In6Ga2As4Sb3P (Fmm2)

This crystal was modelled from In3AlAs2Sb2 (Pmm2; itself made from InSb by substitution) by replacing Al by Ga, then replacing 25% of the Sb by P in an ordered pattern.

Method
The geometry is from r2SCAN (VASP, 450 eV cutoff) under symmetry constraints. Single-point runs followed with the hybrid HSE06 (VASP).

Computing times, on virtual CPUs of a shared Intel Xeon server
Method | k-points | One run
r2SCAN (VASP) | 4×4×4 | 3.8 min on 6 CPUs
CAM-B3LYP (VASP) | 2×2×2 | 13 min on 12 CPUs
HSE06 (VASP) | 2×2×2 | 4.7 min on 12 CPUs
One run is the wall time to compute the 16-atom cell from scratch, at fixed geometry with those k-points, plus any analysis of its bands, orbitals and charges, which differs between methods.

Spin-orbit coupling is left out of the properties listed below, though the crystal holds Sb. The formation energy's elemental references include orthorhombic P.

Structure
The crystal is orthorhombic (Fmm2). Its primitive cell in POSCAR format:
In6Ga2As4Sb3P
1.0
4.3333 -4.3523 0
4.3333 4.3523 0
-4.3333 0 12.3022
Ga As In P Sb
2 4 6 1 3
Direct
0.8613 0.3613 0.7365
0.3753 0.8753 0.7365
0.5618 0.0618 0.6236
0.0671 0.5671 0.6342
0.9405 0.9405 0.381
0.4405 0.4405 0.381
0.019 0.9831 0.0022
0.4831 0.519 0.0022
0.7589 0.7461 0.505
0.2461 0.2589 0.505
0.6155 0.1155 0.2579
0.1424 0.6424 0.2579
0.3155 0.8155 0.1309
0.8137 0.3137 0.1274
0.1797 0.1797 0.8595
0.6797 0.6797 0.8595

Properties
Property | r2SCAN | HSE06
Band gap (eV) | 0.00 | 0.31
Formation energy (eV/atom) | −0.307 | n/a
Volume per atom (Å³) | 29.00 | n/a

It has no band gap in r2SCAN. CAM-B3LYP typically makes a semiconductor's gap 2.5 eV too wide. The hybrid CAM-B3LYP in the program VASP disagrees on the band gap, giving 2.55 eV. PBEsol in the program VASP disagrees on the formation energy, giving −0.143 eV/atom.

Stability
At 0 K, the machine-learned potential MACE-MPA-0 finds no imaginary vibration in a supercell of 64 atoms. Its r2SCAN energy of mixing from In3GaAs2Sb2 and In3GaAs2P2 in the Pmm2 structure is +4 meV/atom.